Relaxed structures: WMoN

One point defect at a time was put into WMoN: N vacancy (next to 2 Mo and 4 W); Mo vacancy; Mo-on-W antisite. The perfect cell has 30 atoms. Its lattice was held, and the atoms relaxed.

A neutral N vacancy (next to 2 Mo and 4 W) in WMoN (I-4m2), 30-atom cell, relaxed in r2SCAN (VASP):
{"group": "I-4", "cell": {"a": 9.566, "c": 7.903}, "sites": [["Mo", "4e", 0, 0, 0.247], ["Mo", "8g", 0.0992, 0.7009, 0.2287], ["Mo", "8g", 0.1003, 0.6999, 0.7683], ["N", "2d", 0, 0.5, 0.75], ["N", "8g", 0.1012, 0.201, 0.2533], ["N", "8g", 0.1021, 0.6996, 0.497], ["W", "4f", 0, 0.5, 0.0139], ["W", "8g", 0.096, 0.1939, 0.99], ["W", "8g", 0.101, 0.198, 0.5176]]}

A neutral N vacancy (next to 2 Mo and 4 W) in WMoN (I-4m2), 30-atom cell, relaxed in PBEsol (VASP):
{"group": "I-4", "cell": {"a": 9.464, "c": 7.946}, "sites": [["Mo", "4e", 0, 0, 0.2455], ["Mo", "8g", 0.0996, 0.7011, 0.2319], ["Mo", "8g", 0.1002, 0.7, 0.764], ["N", "2d", 0, 0.5, 0.75], ["N", "8g", 0.1005, 0.2004, 0.2519], ["N", "8g", 0.1026, 0.6995, 0.4965], ["W", "4f", 0, 0.5, 0.0112], ["W", "8g", 0.0963, 0.194, 0.991], ["W", "8g", 0.101, 0.1992, 0.5142]]}

A neutral Mo vacancy in WMoN (I-4m2), 30-atom cell, relaxed in r2SCAN (VASP):
29
Lattice="2.1389 6.4168 -3.9514 6.4168 -2.1389 -3.9514 -2.1389 -6.4168 -3.9514" pbc="T T T"
W 6.407 -2.128 -9.981
N 4.285 -2.094 -9.835
Mo 2.109 0 -8.036
Mo 4.278 -6.417 -7.878
N 2.139 -2.139 -7.898
N 6.422 2.176 -7.916
Mo 4.287 -2.253 -7.715
Mo 4.289 2.203 -7.745
N 6.417 0 -6.12
W -0.115 -4.292 -5.992
W 4.288 -4.289 -6.029
W 4.393 0.014 -5.992
W 4.278 4.278 -6.023
N 2.128 -4.289 -5.905
N 2.15 0.011 -5.905
W 6.412 2.136 -5.866
W 1.992 -6.391 -5.833
W 2.139 -2.139 -5.82
W 2.286 2.113 -5.833
Mo 0.011 -2.135 -4.073
Mo 4.267 -2.143 -4.073
Mo 4.308 2.139 -4.085
N -0.005 -0.037 -3.964
N 0.014 -4.312 -3.949
N 4.264 0.034 -3.949
Mo 2.128 -0.064 -3.794
Mo 2.13 4.392 -3.763
N -0.008 -2.184 -1.932
W 0.005 0.003 -1.915

A neutral Mo vacancy in WMoN (I-4m2), 30-atom cell, relaxed in PBEsol (VASP):
29
Lattice="2.1163 6.3488 -3.9729 6.3488 -2.1163 -3.9729 -2.1163 -6.3488 -3.9729" pbc="T T T"
W 6.345 -2.104 -10.012
N 4.238 -2.088 -9.888
N 2.116 -2.116 -7.953
Mo 2.1 -0.005 -8.043
N 6.351 2.134 -7.951
Mo 4.233 -6.349 -7.939
Mo 4.245 -2.214 -7.786
Mo 4.246 2.172 -7.805
N 6.349 0 -6.14
W -0.093 -4.247 -6.018
W 4.237 -4.244 -6.039
W 4.326 0.015 -6.018
W 4.233 4.233 -6.048
W 2.005 -6.33 -5.893
N 2.101 -4.24 -5.927
W 2.116 -2.116 -5.881
N 2.132 0.007 -5.927
W 2.228 2.098 -5.893
W 6.346 2.111 -5.911
Mo 0.012 -2.116 -4.062
Mo 4.22 -2.116 -4.062
Mo 4.249 2.121 -4.07
N 0.013 -4.259 -3.98
N -0.002 -0.018 -3.978
N 4.219 0.027 -3.98
Mo 2.102 -0.056 -3.833
Mo 2.104 4.33 -3.813
N -0.005 -2.145 -1.942
W 0.003 0.005 -1.938

A neutral Mo-on-W antisite in WMoN (I-4m2), 30-atom cell, relaxed in r2SCAN (VASP):
30
Lattice="2.1389 6.4168 -3.9514 6.4168 -2.1389 -3.9514 -2.1389 -6.4168 -3.9514" pbc="T T T"
N 4.266 -2.141 -9.883
Mo 2.169 0 -8.048
Mo 6.427 0 -8.049
N 2.132 -2.137 -7.903
N 6.415 2.142 -7.906
Mo 4.28 -6.367 -7.76
Mo 4.286 -2.142 -7.762
Mo 4.278 2.139 -7.751
W -0.001 -4.288 -6.038
W 4.279 -4.268 -6.038
Mo 0 0 -6.025
W 4.286 -0.021 -6.032
W 4.27 4.299 -6.032
N 2.139 -4.278 -5.924
N 2.151 0.002 -5.932
N 6.421 -0.001 -5.928
W 2.124 -6.424 -5.823
W 2.154 -2.132 -5.823
W 2.126 2.131 -5.823
W 6.429 2.147 -5.823
Mo -0.01 -2.139 -4.097
Mo 4.248 -2.139 -4.097
Mo 4.278 2.139 -4.098
N 0.002 -4.281 -3.955
N 4.285 -0.001 -3.952
N 0 0 -3.933
Mo 2.13 0.003 -3.811
Mo 2.137 4.228 -3.809
N -0.004 -2.138 -1.977
W 0 0 -1.851

A neutral Mo-on-W antisite in WMoN (I-4m2), 30-atom cell, relaxed in PBEsol (VASP):
30
Lattice="2.1163 6.3488 -3.9729 6.3488 -2.1163 -3.9729 -2.1163 -6.3488 -3.9729" pbc="T T T"
N 4.226 -2.117 -9.947
Mo 2.133 0 -8.07
Mo 6.353 0 -8.07
N 2.114 -2.115 -7.94
N 6.347 2.117 -7.941
Mo 4.234 -6.323 -7.839
Mo 4.242 -2.117 -7.844
Mo 4.233 2.116 -7.829
W -0.001 -4.236 -6.044
N 2.116 -4.233 -5.961
W 4.233 -4.229 -6.044
Mo 0 0 -6.02
N 2.123 0.001 -5.974
W 4.239 -0.009 -6.039
N 6.352 -0.001 -5.968
W 4.226 4.241 -6.039
W 2.107 -6.353 -5.87
W 2.125 -2.112 -5.87
W 2.112 2.111 -5.868
W 6.353 2.121 -5.868
Mo -0.004 -2.117 -4.097
Mo 4.216 -2.116 -4.098
Mo 4.233 2.116 -4.095
N 0.002 -4.233 -3.968
N 4.235 -0.002 -3.967
N 0 0 -3.945
Mo 2.107 0 -3.871
Mo 2.114 4.207 -3.866
N -0.003 -2.115 -1.995
W 0 0 -1.872
